Tetragonal Rb3FeO4 from first principles

Rb3FeO4 was derived from K3OsO4 (I4/mmm) by replacing Os by Fe, then replacing K by Rb.

Method
The geometry is from HSE06 (VASP, 520 eV cutoff) under symmetry constraints. Values from r2SCAN (VASP), the machine-learned potential MACE-MPA-0 and PBEsol (VASP) follow a separate relaxation.

Computing times, on virtual CPUs of a shared AMD EPYC server
Method | k-points | One run
HSE06 (VASP) | 3×3×3 | 7.6 min on 16 CPUs
PBEsol (VASP) | 9×9×9 | 3.3 min on 8 CPUs
r2SCAN (VASP) | 9×9×9 | 4 min on 16 CPUs
MACE-MPA-0 | n/a | under 1 s on 1 CPU
One run is the wall time to compute the 8-atom cell from scratch, at fixed geometry with those k-points, plus any analysis of its bands, orbitals and charges, which differs between methods. Semilocal runs correct the energies, forces and stresses of HSE06 (VASP) for a coarse k-mesh, and a single run's time leaves them out.

The HSE06 k-mesh is coarse, which can put its gap about 0.05 eV off. The spins were started parallel, and another order may lie lower.

Structure
Tetragonal, I4/mmm (No. 139), with a = 6.470 Å, c = 7.746 Å
O 8h (0.306, 0.306, 0)
Rb 2a (0, 0, 0), 4d (0, 1/2, 1/4)
Fe 2b (0, 0, 1/2)

Fe has 4 O at 1.77 Å.

Properties
Property | Method and value
Band gap (eV) | HSE06 gives 1.20, r2SCAN gives 0.58, PBEsol gives 0.30
Formation energy (eV/atom) | HSE06 gives −1.183, r2SCAN gives −1.399, PBEsol gives −1.249
Spin moment per atom (μB) | HSE06 gives 0.62, r2SCAN gives 0.62, PBEsol gives 0.63
Volume per atom (Å³) | HSE06 gives 20.27, r2SCAN gives 19.69, MACE-MPA-0 gives 20.48, PBEsol gives 19.36
Bulk modulus (GPa) | MACE-MPA-0 gives 27

PBEsol+DMFT in the program w2dynamics has no result, as its self-consistent loop didn't settle.

Stability
At 0 K, MACE-MPA-0 finds it unstable, with imaginary vibration at the zone centre (down to 45i cm⁻¹).